Relaxed structures: MoSiC2

One point defect at a time was put into MoSiC2: C-on-Si antisite; Mo vacancy; C interstitial. The perfect cell has 32 atoms. Its lattice was held, and the atoms relaxed.

MoSiC2 (P63mc), relaxed in PBE (GPAW):
{"group": "P6_3mc", "cell": {"a": 3.113, "c": 11.189}, "sites": [["C", "2a", 0, 0, 0.0091], ["C", "2b", "1/3", "2/3", 0.7348], ["Mo", "2a", 0, 0, 0.3199], ["Si", "2b", "1/3", "2/3", 0.5601]]}

A neutral C-on-Si antisite in MoSiC2 (P63mc), 32-atom cell, relaxed in PBE (GPAW):
{"group": "P3m1", "cell": {"a": 6.226, "c": 11.189}, "sites": [["C", "1a", 0, 0, 0.0673], ["C", "1a", 0, 0, 0.2076], ["C", "1b", "1/3", "2/3", 0.7355], ["C", "1c", "2/3", "1/3", 0.0095], ["C", "1c", "2/3", "1/3", 0.5118], ["C", "3d", 0.1488, 0.2976, 0.0169], ["C", "3d", 0.1661, 0.3321, 0.5056], ["C", "3d", 0.3248, 0.1624, 0.7363], ["C", "3d", 0.5007, 0.0013, 0.2364], ["Mo", "1c", "2/3", "1/3", 0.3232], ["Mo", "1c", "2/3", "1/3", 0.8179], ["Mo", "3d", 0.1592, 0.3185, 0.3135], ["Mo", "3d", 0.1683, 0.3365, 0.825], ["Si", "1b", "1/3", "2/3", 0.5591], ["Si", "3d", 0.33, 0.165, 0.5596], ["Si", "3d", 0.5017, 0.0034, 0.0601]]}

A neutral Mo vacancy in MoSiC2 (P63mc), 32-atom cell, relaxed in PBE (GPAW):
{"group": "P3m1", "cell": {"a": 6.226, "c": 11.189}, "sites": [["C", "1a", 0, 0, 0.0081], ["C", "1a", 0, 0, 0.5489], ["C", "1b", "1/3", "2/3", 0.2355], ["C", "1c", "2/3", "1/3", 0.7292], ["C", "3d", 0.1771, 0.3543, 0.7364], ["C", "3d", 0.3599, 0.18, 0.2333], ["C", "3d", 0.5001, 0.0001, 0.0085], ["C", "3d", 0.5006, 0.0011, 0.5052], ["Mo", "1a", 0, 0, 0.8119], ["Mo", "3d", 0.5026, 0.0052, 0.3144], ["Mo", "3d", 0.5047, 0.0095, 0.8198], ["Si", "1b", "1/3", "2/3", 0.06], ["Si", "1c", "2/3", "1/3", 0.5554], ["Si", "3d", 0.1698, 0.3396, 0.5627], ["Si", "3d", 0.3325, 0.1663, 0.0606]]}

A neutral C interstitial in MoSiC2 (P63mc), 32-atom cell, relaxed in PBE (GPAW):
{"group": "P3m1", "cell": {"a": 6.226, "c": 11.189}, "sites": [["C", "1a", 0, 0, 0.2232], ["C", "1a", 0, 0, 0.3545], ["C", "1b", "1/3", "2/3", 0.7398], ["C", "1c", "2/3", "1/3", 0.0064], ["C", "1c", "2/3", "1/3", 0.5131], ["C", "3d", 0.167, 0.3339, 0.0086], ["C", "3d", 0.1675, 0.335, 0.5192], ["C", "3d", 0.3348, 0.1674, 0.7385], ["C", "3d", 0.5074, 0.0148, 0.2325], ["Mo", "1c", "2/3", "1/3", 0.3248], ["Mo", "1c", "2/3", "1/3", 0.8224], ["Mo", "3d", 0.1663, 0.3326, 0.8203], ["Mo", "3d", 0.179, 0.3581, 0.3232], ["Si", "1a", 0, 0, 0.0593], ["Si", "1b", "1/3", "2/3", 0.5636], ["Si", "3d", 0.3328, 0.1664, 0.5659], ["Si", "3d", 0.5006, 0.0013, 0.0597]]}
